Relaxed structures: In3Cu5O4

In In3Cu5O4, every Cu atom was replaced by Li, Na or Ag. Each began in the structure of In3Cu5O4, and the atoms and the lattice relaxed within its symmetry.

In3Li5O4 (C2/m), unstable to distortion according to a learned potential, relaxed in PBE (VASP):
{"group": "C2/m", "cell": {"a": 8.48, "b": 6.67, "c": 6.099, "beta": 102.66}, "sites": [["In", "2a", 0, 0, 0], ["In", "2b", 0, 0.5, 0], ["In", "2d", 0, 0.5, 0.5], ["Li", "2c", 0, 0, 0.5], ["Li", "8j", 0.2478, 0.2574, 0.2686], ["O", "4i", 0.1803, 0, 0.3435], ["O", "4i", 0.1962, 0, 0.8401]]}

In3Ag5O4 (C2/m), unstable to distortion according to a learned potential, relaxed in PBE (VASP) (doubtful):
{"group": "C2/m", "cell": {"a": 8.07, "b": 6.36, "c": 9.628, "beta": 97.82}, "sites": [["Ag", "2c", 0, 0, 0.5], ["Ag", "8j", 0.2323, 0.2443, 0.7456], ["In", "2a", 0, 0, 0], ["In", "2b", 0, 0.5, 0], ["In", "2d", 0, 0.5, 0.5], ["O", "4i", 0.2289, 0.5, 0.881], ["O", "4i", 0.2473, 0, 0.6024]]}
